Relaxed structures: TiReS3Se

In TiReS3Se, every Ti atom was replaced by Ta or W. Each began in the structure of TiReS3Se, and the atoms and the lattice relaxed within its symmetry.

WReS3Se (P3m1), held on the lattice of TiReS3Se, relaxed in PBE+D3(BJ) (VASP):
{"group": "P3m1", "cell": {"a": 3.297, "c": 11.768}, "sites": [["Re", "1a", 0, 0, 0.2476], ["S", "1a", 0, 0, 0.8857], ["S", "1c", "2/3", "1/3", 0.1248], ["S", "1c", "2/3", "1/3", 0.3703], ["Se", "1a", 0, 0, 0.614], ["W", "1c", "2/3", "1/3", 0.7575]]}
